Relaxed structures from a DFT study of Pb on Ti's site in TiO2 (P42/mnm)

They can include metastable forms and reference structures, such as a clean host or a free molecule. Learned potentials proposed many of the starting structures, and made any amorphous part.

A periodic cell (O52PbTi25, charge +1, net moment 1 μB), relaxed in HSE06:
78
Lattice="9.1927 0 -2.9531 0 4.5963 -8.8593 4.5963 9.1927 0" pbc="T T T"
Pb 9.031 4.669 -11.714
Ti 11.3 11.331 -10.435
Ti 6.6 7.027 -10.282
O 10.11 8.305 -10.322
O 8.257 10.021 -10.318
O 10.027 12.837 -10.324
O 7.844 4.646 -9.637
O 12.4 12.526 -9.075
Ti 4.526 4.593 -8.87
O 10.582 6.044 -8.887
O 7.81 7.665 -8.908
O 3.243 7.833 -8.869
Ti 9.132 9.166 -8.857
O 5.959 10.655 -8.857
O 7.772 12.383 -8.873
O 1.534 6.092 -8.842
O 5.887 6.063 -8.808
Ti 4.572 9.283 -8.775
O 10.58 10.585 -8.833
Ti 9.512 4.576 -8.664
O 5.492 3.712 -7.421
O 3.69 5.469 -7.353
Ti 6.969 6.781 -7.383
Ti 2.405 6.975 -7.415
Ti 11.493 6.979 -7.387
O 10.069 8.277 -7.378
O 5.498 8.36 -7.41
O 8.275 10.027 -7.401
O 3.661 10.084 -7.36
O 12.901 10.159 -7.448
Ti 6.918 11.501 -7.382
O 8.332 5.478 -7.295
Ti 11.39 11.419 -7.286
O 1.057 3.659 -7.182
O 3.272 3.136 -5.874
O 7.711 3.214 -5.913
Ti 4.624 4.558 -5.938
O 5.998 5.986 -5.915
O 10.57 5.967 -5.937
O 3.214 7.804 -5.882
O 7.769 7.767 -5.905
Ti 9.125 9.1 -5.906
Ti 4.675 9.202 -5.903
O 6.049 10.566 -5.879
O 10.519 10.62 -5.938
Ti 9.144 4.573 -5.797
O 12.779 10.162 -4.683
O 3.677 5.485 -4.467
Ti 11.458 6.848 -4.503
O 5.48 8.286 -4.455
O 10.069 8.283 -4.456
Ti 2.388 2.224 -4.426
Ti 6.851 2.34 -4.392
O 5.49 3.715 -4.403
O 10.06 3.655 -4.402
O 8.245 5.428 -4.386
Ti 6.845 6.858 -4.409
O 8.314 10.05 -4.414
O 0.92 3.616 -4.3
O 3.222 3.187 -2.956
Ti 4.469 4.671 -3.008
O 10.497 5.92 -3
O 5.974 5.997 -2.966
O 12.239 7.61 -2.973
O 3.166 7.777 -2.977
O 7.79 7.751 -2.972
Ti 4.605 9.261 -3.001
O 6.034 1.342 -2.913
O 1.447 1.377 -2.939
O 7.808 3.051 -2.887
Ti 9.115 4.504 -2.882
Ti 9.193 9.12 -2.941
O 5.489 8.274 -1.599
O 3.719 0.884 -1.498
Ti 2.296 2.314 -1.482
O 5.469 3.763 -1.483
O 3.671 5.491 -1.503
Ti 6.796 6.951 -1.489

A periodic cell (O52PbTi25), relaxed in HSE06:
78
Lattice="9.1927 0 -2.9531 0 4.5963 -8.8593 4.5963 9.1927 0" pbc="T T T"
Ti 6.902 6.889 -10.339
O 10.09 8.296 -10.321
O 8.299 10.068 -10.333
Ti 11.453 11.461 -10.307
O 10.075 12.889 -10.321
O 8.243 5.544 -10.179
Ti 4.613 4.645 -8.861
O 10.61 6.011 -8.857
O 1.495 6.077 -8.859
O 3.225 7.821 -8.861
Ti 4.602 9.196 -8.902
O 5.995 10.627 -8.861
O 7.77 12.402 -8.86
O 12.366 12.378 -8.858
O 5.968 6.023 -8.838
O 7.773 7.809 -8.84
Ti 9.172 9.169 -8.835
O 10.578 10.588 -8.847
Ti 9.212 4.607 -8.737
O 5.483 3.709 -7.394
O 3.707 5.498 -7.371
O 8.298 5.5 -7.355
Ti 2.345 6.934 -7.356
Ti 6.896 6.906 -7.368
O 5.497 8.316 -7.391
O 10.084 8.294 -7.377
O 3.703 10.092 -7.383
O 8.3 10.079 -7.377
O 12.897 10.097 -7.412
Ti 6.92 11.514 -7.386
Ti 11.479 11.522 -7.393
O 0.949 3.646 -7.224
Ti 4.626 9.232 -5.969
O 3.227 3.177 -5.892
O 7.766 3.214 -5.926
Ti 4.59 4.58 -5.908
O 6.005 5.999 -5.908
O 10.588 5.987 -5.918
O 3.205 7.801 -5.894
O 7.788 7.788 -5.904
Ti 9.207 9.209 -5.903
O 6.027 10.574 -5.885
O 10.566 10.61 -5.92
Ti 9.169 4.557 -5.843
O 12.845 10.142 -4.588
Ti 11.448 6.852 -4.453
O 5.496 8.289 -4.456
Ti 2.317 2.268 -4.42
Ti 6.874 2.273 -4.426
O 0.897 3.692 -4.4
O 5.493 3.709 -4.435
O 10.09 3.696 -4.428
O 3.709 5.495 -4.434
O 8.296 5.472 -4.421
Ti 2.303 6.896 -4.427
Ti 6.899 6.882 -4.445
O 10.086 8.29 -4.441
O 8.311 10.079 -4.417
Ti 4.586 9.184 -3.074
O 1.428 1.41 -2.953
O 6.024 1.386 -2.952
O 3.216 3.2 -2.964
O 7.799 3.161 -2.951
Ti 4.621 4.619 -2.976
O 6.021 5.979 -2.972
O 10.568 5.967 -2.951
O 12.299 7.711 -2.953
O 3.184 7.778 -2.955
O 7.825 7.765 -2.974
Ti 9.179 9.142 -2.95
Ti 9.19 4.59 -2.909
O 5.551 8.244 -1.633
O 3.718 0.899 -1.491
Ti 2.341 2.327 -1.503
O 5.495 3.72 -1.478
O 3.703 5.493 -1.491
Ti 6.889 6.897 -1.472
Pb 0.002 -0.001 0

A periodic cell (O52PbTi25, charge -1, net moment 1 μB), relaxed in HSE06:
78
Lattice="9.1927 0 -2.9531 0 4.5963 -8.8593 4.5963 9.1927 0" pbc="T T T"
Ti 6.9 6.882 -10.33
O 10.085 8.288 -10.316
O 8.287 10.058 -10.334
Ti 11.446 11.447 -10.32
O 10.069 12.885 -10.313
O 8.218 5.566 -10.079
Ti 4.608 4.648 -8.86
O 10.617 6.017 -8.853
O 1.55 6.123 -8.858
O 3.254 7.85 -8.858
Ti 4.616 9.202 -8.89
O 5.988 10.656 -8.859
O 7.751 12.419 -8.86
O 12.353 12.373 -8.861
Ti 9.214 4.61 -8.755
O 5.948 6.032 -8.827
O 7.765 7.819 -8.828
Ti 9.171 9.172 -8.838
O 10.563 10.578 -8.843
O 5.477 3.711 -7.403
O 3.705 5.499 -7.363
Ti 2.35 6.949 -7.363
Ti 6.908 6.902 -7.365
O 5.507 8.326 -7.396
O 10.081 8.293 -7.376
O 3.705 10.102 -7.386
O 8.295 10.077 -7.377
O 12.896 10.104 -7.442
Ti 6.919 11.516 -7.369
Ti 11.487 11.512 -7.404
O 8.29 5.504 -7.326
O 0.973 3.625 -7.122
Ti 4.628 9.226 -5.958
O 3.25 3.172 -5.879
O 7.751 3.223 -5.939
Ti 4.592 4.572 -5.911
Ti 9.167 4.563 -5.855
O 6.003 5.999 -5.908
O 10.581 5.979 -5.926
O 3.212 7.809 -5.886
O 7.79 7.789 -5.904
Ti 9.204 9.217 -5.9
O 6.042 10.565 -5.872
O 10.544 10.616 -5.932
O 12.82 10.164 -4.688
O 5.503 8.285 -4.486
Ti 2.309 2.278 -4.409
Ti 6.876 2.271 -4.442
O 0.898 3.684 -4.369
O 5.498 3.711 -4.435
O 10.088 3.687 -4.426
O 3.713 5.495 -4.436
O 8.287 5.462 -4.415
Ti 11.443 6.838 -4.447
Ti 2.303 6.895 -4.427
Ti 6.886 6.887 -4.448
O 10.088 8.289 -4.449
O 8.316 10.077 -4.408
Ti 4.583 9.181 -3.056
O 1.44 1.415 -2.951
O 6.042 1.369 -2.952
O 7.805 3.133 -2.953
O 3.231 3.211 -2.968
Ti 4.623 4.616 -2.973
O 10.54 5.938 -2.954
O 6.029 5.968 -2.983
O 12.243 7.665 -2.953
O 3.177 7.772 -2.959
O 7.846 7.756 -2.985
Ti 9.184 9.139 -2.952
Ti 9.177 4.585 -2.921
O 5.576 8.222 -1.733
O 3.724 0.903 -1.499
Ti 2.348 2.342 -1.491
O 5.506 3.73 -1.478
O 3.708 5.5 -1.496
Ti 6.893 6.904 -1.482
Pb 0.003 -0.001 0

A periodic cell (O52PbTi25, charge -2), relaxed in HSE06:
78
Lattice="9.1927 0 -2.9531 0 4.5963 -8.8593 4.5963 9.1927 0" pbc="T T T"
Ti 6.899 6.876 -10.32
O 10.08 8.285 -10.297
O 8.276 10.054 -10.325
Ti 11.439 11.434 -10.323
O 10.062 12.885 -10.292
O 8.195 5.594 -9.969
O 3.275 7.89 -8.851
Ti 4.635 9.208 -8.869
O 5.977 10.699 -8.85
O 7.731 12.448 -8.853
O 12.342 12.376 -8.858
Pb 0.005 4.599 -8.85
Ti 9.219 4.614 -8.77
Ti 4.612 4.669 -8.85
O 10.629 6.029 -8.84
O 5.922 6.056 -8.813
O 1.618 6.165 -8.849
O 7.752 7.842 -8.812
Ti 9.174 9.175 -8.832
O 10.549 10.576 -8.831
O 12.898 10.121 -7.468
O 5.472 3.721 -7.406
Ti 6.936 6.908 -7.353
Ti 2.338 6.958 -7.354
O 5.515 8.345 -7.397
O 10.081 8.296 -7.365
O 3.711 10.116 -7.38
O 8.288 10.082 -7.37
Ti 11.503 11.52 -7.405
O 3.707 5.506 -7.342
O 8.29 5.513 -7.292
Ti 6.923 11.523 -7.349
O 1.004 3.608 -7.011
O 3.281 3.163 -5.86
O 7.729 3.244 -5.945
Ti 4.591 4.568 -5.907
Ti 9.174 4.571 -5.861
O 6.01 6.007 -5.902
O 10.575 5.976 -5.926
O 3.221 7.821 -5.872
O 7.789 7.792 -5.897
Ti 4.629 9.231 -5.936
Ti 9.21 9.232 -5.892
O 6.069 10.554 -5.853
O 10.52 10.637 -5.937
O 12.798 10.192 -4.787
O 5.51 8.284 -4.507
O 10.091 8.293 -4.455
Ti 2.301 2.283 -4.386
Ti 6.875 2.272 -4.44
O 5.51 3.717 -4.426
O 10.087 3.68 -4.417
O 3.719 5.502 -4.431
O 8.282 5.453 -4.4
Ti 11.449 6.828 -4.436
Ti 2.311 6.91 -4.416
Ti 6.865 6.891 -4.439
O 8.327 10.078 -4.391
O 0.9 3.679 -4.33
O 3.248 3.221 -2.966
Ti 4.626 4.627 -2.966
O 6.045 5.956 -2.986
O 7.878 7.742 -2.987
O 3.173 7.772 -2.954
Ti 4.587 9.192 -3.034
O 6.069 1.349 -2.943
O 1.456 1.422 -2.942
O 7.821 3.103 -2.946
Ti 9.159 4.585 -2.932
O 10.522 5.907 -2.948
O 12.175 7.632 -2.947
Ti 9.187 9.128 -2.947
O 5.606 8.207 -1.833
O 3.735 0.913 -1.505
Ti 2.362 2.366 -1.464
O 5.522 3.744 -1.472
O 3.716 5.515 -1.499
Ti 6.9 6.923 -1.469

A periodic cell (O52PbTi25, charge +2), relaxed in DD-RSH-CAM:
78
Lattice="9.1927 0 -2.9531 0 4.5963 -8.8593 4.5963 9.1927 0" pbc="T T T"
Ti 11.343 11.438 -10.442
Ti 6.638 6.968 -10.256
O 10.104 8.321 -10.303
O 8.287 10.032 -10.31
O 9.997 12.856 -10.348
O 8.017 5.067 -10.043
O 7.77 3.83 -9.368
Ti 4.528 4.555 -8.856
O 10.601 6.053 -8.872
O 7.782 7.713 -8.866
O 3.2 7.815 -8.855
O 5.969 10.631 -8.85
O 7.768 12.359 -8.858
Pb 4.646 13.672 -8.854
O 5.919 6.01 -8.8
O 1.441 6.079 -8.822
Ti 9.134 9.098 -8.846
Ti 4.545 9.28 -8.831
O 10.676 10.684 -8.841
Ti 9.46 4.622 -8.671
O 5.48 3.675 -7.381
O 3.69 5.456 -7.359
Ti 6.894 6.802 -7.353
Ti 2.419 6.927 -7.391
Ti 11.508 6.942 -7.375
O 5.469 8.329 -7.395
O 10.076 8.294 -7.378
O 8.306 10.046 -7.387
O 3.695 10.132 -7.36
O 12.892 10.138 -7.405
Ti 6.948 11.447 -7.357
O 8.318 5.468 -7.327
O 1.045 3.665 -7.207
Ti 11.311 11.339 -7.19
Ti 4.644 9.202 -5.95
O 3.235 3.133 -5.863
O 7.712 3.167 -5.895
Ti 4.62 4.531 -5.899
O 5.989 5.974 -5.904
O 10.575 5.978 -5.943
O 7.755 7.749 -5.901
O 3.206 7.798 -5.891
Ti 9.106 9.062 -5.881
O 6.03 10.562 -5.883
Ti 9.073 4.549 -5.809
O 10.527 10.553 -5.842
Ti 11.421 6.85 -4.512
O 12.844 10.112 -4.525
Ti 2.349 2.226 -4.415
O 0.874 3.625 -4.353
O 5.482 3.698 -4.396
O 10.053 3.68 -4.403
O 8.252 5.423 -4.391
O 3.693 5.473 -4.439
Ti 6.831 6.855 -4.39
O 5.466 8.288 -4.442
O 10.039 8.265 -4.435
O 8.27 10.034 -4.417
Ti 6.912 2.277 -4.304
Ti 4.589 9.239 -3.05
Ti 4.511 4.619 -2.993
O 5.996 5.955 -2.958
O 10.531 5.962 -2.964
O 7.786 7.727 -2.978
O 12.283 7.668 -3.017
O 3.156 7.782 -2.964
O 1.41 1.392 -2.928
O 5.974 1.383 -2.917
O 3.19 3.17 -2.944
Ti 9.172 4.517 -2.887
Ti 9.132 9.143 -2.935
O 7.804 3.066 -2.848
O 5.548 8.22 -1.66
O 3.68 0.869 -1.465
Ti 2.278 2.314 -1.481
O 5.454 3.717 -1.452
O 3.672 5.475 -1.492
Ti 6.881 6.853 -1.482

A periodic cell (O52PbTi25, charge +1, net moment 1 μB), relaxed in DD-RSH-CAM:
78
Lattice="9.1927 0 -2.9531 0 4.5963 -8.8593 4.5963 9.1927 0" pbc="T T T"
Pb 9.06 4.637 -11.727
Ti 11.306 11.342 -10.43
Ti 6.594 7.043 -10.285
O 10.101 8.304 -10.321
O 8.264 10.021 -10.316
O 10.024 12.841 -10.327
O 7.862 4.623 -9.634
O 12.401 12.509 -9.069
Ti 4.529 4.59 -8.868
O 10.591 6.041 -8.881
O 7.798 7.674 -8.906
O 3.236 7.838 -8.866
Ti 9.14 9.163 -8.859
O 5.962 10.656 -8.855
O 7.77 12.379 -8.87
O 1.538 6.102 -8.844
O 5.899 6.059 -8.818
Ti 4.566 9.285 -8.782
O 10.583 10.589 -8.833
Ti 9.514 4.578 -8.669
O 5.486 3.709 -7.416
O 3.698 5.471 -7.356
Ti 6.964 6.781 -7.384
Ti 2.401 6.971 -7.413
Ti 11.494 6.977 -7.383
O 10.066 8.279 -7.378
O 5.486 8.362 -7.408
O 8.282 10.027 -7.399
O 3.661 10.084 -7.363
O 12.898 10.153 -7.441
Ti 6.923 11.492 -7.375
O 8.336 5.477 -7.298
Ti 11.385 11.42 -7.286
O 1.063 3.657 -7.172
O 3.267 3.136 -5.872
O 7.709 3.21 -5.912
Ti 4.62 4.559 -5.93
O 6.002 5.987 -5.917
O 10.571 5.971 -5.936
O 3.208 7.803 -5.882
O 7.768 7.765 -5.909
Ti 9.126 9.101 -5.905
Ti 4.665 9.203 -5.907
O 6.049 10.566 -5.877
O 10.524 10.618 -5.935
Ti 9.141 4.575 -5.806
O 12.786 10.162 -4.675
O 3.684 5.486 -4.462
Ti 11.45 6.846 -4.501
O 5.476 8.291 -4.457
O 10.061 8.284 -4.453
Ti 2.382 2.225 -4.423
Ti 6.856 2.33 -4.395
O 5.486 3.716 -4.407
O 10.055 3.66 -4.403
O 8.25 5.428 -4.39
Ti 6.848 6.862 -4.414
O 8.311 10.047 -4.415
O 0.918 3.625 -4.303
O 3.219 3.187 -2.957
Ti 4.48 4.665 -3.005
O 10.5 5.921 -2.993
O 5.981 5.997 -2.969
O 12.23 7.608 -2.975
O 7.787 7.749 -2.973
O 3.158 7.776 -2.975
Ti 4.607 9.259 -3.004
O 1.446 1.386 -2.939
O 6.027 1.357 -2.91
O 7.79 3.069 -2.889
Ti 9.123 4.511 -2.891
Ti 9.186 9.125 -2.942
O 5.493 8.268 -1.613
O 3.719 0.882 -1.494
Ti 2.298 2.321 -1.481
O 5.457 3.77 -1.479
O 3.67 5.492 -1.507
Ti 6.807 6.941 -1.49

A periodic cell (O52PbTi25), relaxed in DD-RSH-CAM:
78
Lattice="9.1927 0 -2.9531 0 4.5963 -8.8593 4.5963 9.1927 0" pbc="T T T"
Ti 6.9 6.89 -10.337
O 10.087 8.298 -10.323
O 8.302 10.065 -10.335
Ti 11.453 11.46 -10.309
O 10.072 12.892 -10.323
O 8.246 5.541 -10.182
Pb 0.002 4.595 -8.859
Ti 4.614 4.641 -8.861
O 10.614 6.013 -8.857
O 1.498 6.082 -8.86
O 3.224 7.818 -8.861
Ti 4.601 9.196 -8.897
O 5.999 10.628 -8.863
O 7.767 12.397 -8.86
O 12.362 12.374 -8.856
O 5.973 6.024 -8.839
O 7.771 7.805 -8.84
Ti 9.174 9.17 -8.838
O 10.582 10.591 -8.848
Ti 9.211 4.608 -8.746
O 5.481 3.712 -7.392
O 3.711 5.495 -7.373
O 8.3 5.496 -7.358
Ti 2.343 6.933 -7.359
Ti 6.896 6.905 -7.368
O 5.494 8.319 -7.389
O 10.081 8.297 -7.378
O 3.706 10.088 -7.38
O 8.304 10.076 -7.379
O 12.902 10.092 -7.41
Ti 6.919 11.51 -7.385
Ti 11.479 11.518 -7.392
O 0.947 3.65 -7.227
Ti 4.625 9.229 -5.963
O 3.222 3.175 -5.894
O 7.764 3.21 -5.925
Ti 4.59 4.582 -5.908
O 6.008 6.003 -5.907
O 10.593 5.992 -5.915
O 3.201 7.796 -5.896
O 7.784 7.785 -5.904
Ti 9.207 9.208 -5.903
O 6.029 10.579 -5.886
O 10.571 10.613 -5.917
Ti 9.17 4.56 -5.849
O 12.847 10.138 -4.584
Ti 11.449 6.854 -4.45
O 5.493 8.293 -4.454
Ti 2.318 2.271 -4.421
Ti 6.876 2.277 -4.427
O 0.892 3.697 -4.402
O 5.489 3.712 -4.434
O 10.087 3.7 -4.431
O 3.713 5.492 -4.433
O 8.299 5.47 -4.423
Ti 2.303 6.895 -4.428
Ti 6.9 6.883 -4.445
O 10.082 8.294 -4.439
O 8.312 10.076 -4.418
Ti 4.586 9.184 -3.066
O 1.431 1.414 -2.955
O 6.027 1.392 -2.952
O 3.212 3.198 -2.963
Ti 4.62 4.619 -2.974
O 6.022 5.983 -2.971
O 10.57 5.97 -2.951
O 12.295 7.706 -2.952
O 3.18 7.775 -2.956
O 7.82 7.764 -2.973
Ti 9.178 9.146 -2.95
O 7.795 3.161 -2.949
Ti 9.191 4.59 -2.914
O 5.548 8.246 -1.63
O 3.721 0.896 -1.488
Ti 2.34 2.328 -1.502
O 5.491 3.723 -1.477
O 3.706 5.49 -1.488
Ti 6.891 6.896 -1.475

A periodic cell (O52PbTi25, charge -1, net moment 1 μB), relaxed in DD-RSH-CAM:
78
Lattice="9.1927 0 -2.9531 0 4.5963 -8.8593 4.5963 9.1927 0" pbc="T T T"
Ti 6.9 6.883 -10.33
O 10.084 8.291 -10.315
O 8.291 10.056 -10.334
Ti 11.443 11.443 -10.322
O 10.066 12.888 -10.316
O 8.218 5.565 -10.076
Ti 4.609 4.644 -8.859
O 10.62 6.019 -8.853
O 1.558 6.133 -8.858
O 3.254 7.851 -8.857
Ti 4.615 9.203 -8.89
O 5.989 10.658 -8.86
O 7.748 12.418 -8.859
O 12.348 12.366 -8.861
Ti 9.212 4.609 -8.761
O 5.953 6.033 -8.829
O 7.761 7.814 -8.828
Ti 9.169 9.173 -8.84
O 10.566 10.579 -8.843
O 5.475 3.714 -7.4
O 3.71 5.496 -7.364
Ti 6.907 6.901 -7.365
Ti 2.352 6.95 -7.363
O 5.504 8.329 -7.396
O 10.078 8.296 -7.377
O 3.708 10.098 -7.385
O 8.3 10.074 -7.377
O 12.902 10.099 -7.442
Ti 6.917 11.513 -7.37
Ti 11.485 11.508 -7.403
O 8.294 5.498 -7.327
O 0.974 3.626 -7.118
Ti 4.629 9.225 -5.955
O 3.245 3.17 -5.881
O 7.748 3.218 -5.939
Ti 4.593 4.574 -5.909
Ti 9.165 4.564 -5.857
O 6.007 6.004 -5.907
O 10.583 5.981 -5.926
O 3.21 7.807 -5.886
O 7.786 7.784 -5.904
Ti 9.203 9.215 -5.902
O 6.045 10.571 -5.872
O 10.549 10.618 -5.93
O 12.82 10.163 -4.692
O 5.499 8.29 -4.485
Ti 2.31 2.281 -4.408
Ti 6.878 2.274 -4.441
O 0.892 3.69 -4.37
O 5.494 3.714 -4.435
O 10.085 3.691 -4.427
O 3.716 5.492 -4.434
O 8.29 5.46 -4.415
Ti 11.441 6.837 -4.447
Ti 2.302 6.895 -4.428
Ti 6.887 6.888 -4.447
O 10.083 8.292 -4.448
O 8.318 10.074 -4.411
O 1.445 1.421 -2.95
O 6.045 1.37 -2.952
O 7.805 3.131 -2.952
O 3.228 3.21 -2.968
Ti 4.625 4.615 -2.972
O 10.54 5.938 -2.955
O 6.032 5.973 -2.983
O 12.234 7.655 -2.953
O 3.173 7.769 -2.959
O 7.84 7.755 -2.983
Ti 9.183 9.143 -2.953
Ti 4.585 9.181 -3.049
Ti 9.177 4.584 -2.921
O 5.576 8.223 -1.736
O 3.727 0.9 -1.496
Ti 2.35 2.346 -1.489
O 5.503 3.732 -1.478
O 3.71 5.498 -1.497
Ti 6.893 6.903 -1.482
Pb 4.599 9.191 0

A periodic cell (O52PbTi25, charge -2), relaxed in DD-RSH-CAM:
78
Lattice="9.1927 0 -2.9531 0 4.5963 -8.8593 4.5963 9.1927 0" pbc="T T T"
Ti 6.903 6.873 -10.314
O 10.08 8.29 -10.295
O 8.28 10.053 -10.325
Ti 11.436 11.431 -10.324
O 10.056 12.886 -10.295
O 8.196 5.594 -9.956
Pb 0.002 4.597 -8.854
O 3.279 7.892 -8.852
Ti 4.634 9.213 -8.869
O 5.984 10.694 -8.852
O 7.733 12.44 -8.853
O 12.335 12.368 -8.855
Ti 9.216 4.615 -8.763
Ti 4.61 4.664 -8.85
O 10.631 6.033 -8.842
O 5.926 6.055 -8.811
O 1.629 6.183 -8.848
O 7.75 7.84 -8.808
Ti 9.17 9.179 -8.833
O 10.549 10.576 -8.831
O 12.902 10.116 -7.469
O 5.47 3.723 -7.404
Ti 6.93 6.907 -7.351
Ti 2.345 6.963 -7.353
O 5.512 8.348 -7.397
O 10.077 8.299 -7.366
O 3.712 10.109 -7.379
O 8.291 10.082 -7.369
Ti 11.501 11.515 -7.405
O 3.714 5.503 -7.343
O 8.29 5.512 -7.288
Ti 6.914 11.526 -7.346
O 1.003 3.61 -6.998
O 3.277 3.163 -5.862
O 7.727 3.24 -5.946
Ti 4.591 4.568 -5.904
Ti 9.172 4.573 -5.866
O 6.011 6.009 -5.9
O 10.578 5.978 -5.926
O 3.22 7.821 -5.869
O 7.787 7.79 -5.897
Ti 4.631 9.229 -5.934
Ti 9.209 9.231 -5.893
O 6.071 10.559 -5.852
O 10.522 10.635 -5.935
O 12.797 10.19 -4.798
O 5.508 8.287 -4.509
O 10.085 8.294 -4.454
Ti 2.303 2.287 -4.385
Ti 6.883 2.269 -4.446
O 5.507 3.717 -4.427
O 10.087 3.688 -4.419
O 8.286 5.45 -4.401
O 3.722 5.499 -4.43
Ti 11.446 6.827 -4.435
Ti 2.308 6.907 -4.418
Ti 6.87 6.892 -4.441
O 8.329 10.076 -4.394
O 0.898 3.683 -4.328
O 3.248 3.222 -2.967
Ti 4.631 4.624 -2.966
O 6.048 5.958 -2.99
O 7.873 7.743 -2.988
O 3.168 7.766 -2.956
Ti 4.589 9.191 -3.032
O 1.462 1.43 -2.943
O 6.066 1.358 -2.944
O 7.814 3.105 -2.945
Ti 9.161 4.582 -2.93
O 10.518 5.905 -2.948
O 12.166 7.615 -2.947
Ti 9.189 9.133 -2.949
O 5.607 8.204 -1.843
O 3.74 0.912 -1.502
Ti 2.366 2.37 -1.466
O 5.518 3.746 -1.472
O 3.717 5.509 -1.502
Ti 6.896 6.925 -1.476
